Relaxed structures: La4BiAs2Te

The As and Bi atoms of La4BiAs2Te were arranged in different patterns on the sites that they share. All patterns used one cell of 16 atoms with 6 of these sites, and the atoms and the lattice relaxed.

La4BiAs2Te (P2/m), relaxed in PBEsol (VASP):
{"group": "P2/m", "cell": {"a": 7.654, "b": 4.424, "c": 7.769, "beta": 109.16}, "sites": [["As", "1f", 0, 0.5, 0.5], ["As", "1g", 0.5, 0, 0.5], ["Bi", "1a", 0, 0, 0], ["La", "2m", 0.2418, 0, 0.7277], ["La", "2n", 0.2566, 0.5, 0.2709], ["Te", "1e", 0.5, 0.5, 0]]}

La4BiAs2Te (Cmmm), relaxed in r2SCAN (VASP):
{"group": "Cmmm", "cell": {"a": 9.031, "b": 12.785, "c": 4.523}, "sites": [["As", "4e", 0.25, 0.25, 0], ["Bi", "2d", 0, 0, 0.5], ["La", "4g", 0.2485, 0, 0], ["La", "4j", 0, 0.2491, 0.5], ["Te", "2c", 0, 0.5, 0.5]]}

La4BiAs2Te (Cmmm), relaxed in PBEsol (VASP):
{"group": "Cmmm", "cell": {"a": 8.899, "b": 12.602, "c": 4.459}, "sites": [["As", "4e", 0.25, 0.25, 0], ["Bi", "2d", 0, 0, 0.5], ["La", "4g", 0.2497, 0, 0], ["La", "4j", 0, 0.2497, 0.5], ["Te", "2c", 0, 0.5, 0.5]]}

La4BiAs2Te (Imma), relaxed in PBEsol (VASP):
{"group": "Imma", "cell": {"a": 8.88, "b": 12.588, "c": 8.935}, "sites": [["As", "4b", 0, 0, 0.5], ["As", "4d", 0.25, 0.25, 0.75], ["Bi", "4a", 0, 0, 0], ["La", "4e", 0, 0.25, 0.515], ["La", "4e", 0, 0.25, 0.9842], ["La", "8g", 0.25, 0.0073, 0.75], ["Te", "4c", 0.25, 0.25, 0.25]]}

La4BiAs2Te (P-1), relaxed in PBEsol (VASP):
{"group": "P-1", "cell": {"a": 8.875, "b": 8.893, "c": 8.9, "alpha": 60.22, "beta": 60.13, "gamma": 60.15}, "sites": [["As", "1a", 0, 0, 0], ["As", "1b", 0, 0, 0.5], ["As", "1f", 0.5, 0, 0.5], ["As", "1h", 0.5, 0.5, 0.5], ["Bi", "1e", 0.5, 0.5, 0], ["Bi", "1g", 0, 0.5, 0.5], ["La", "2i", 0.243, 0.7568, 0.257], ["La", "2i", 0.2504, 0.2349, 0.2654], ["La", "2i", 0.2505, 0.7636, 0.7363], ["La", "2i", 0.2575, 0.2426, 0.742], ["Te", "1c", 0, 0.5, 0], ["Te", "1d", 0.5, 0, 0]]}
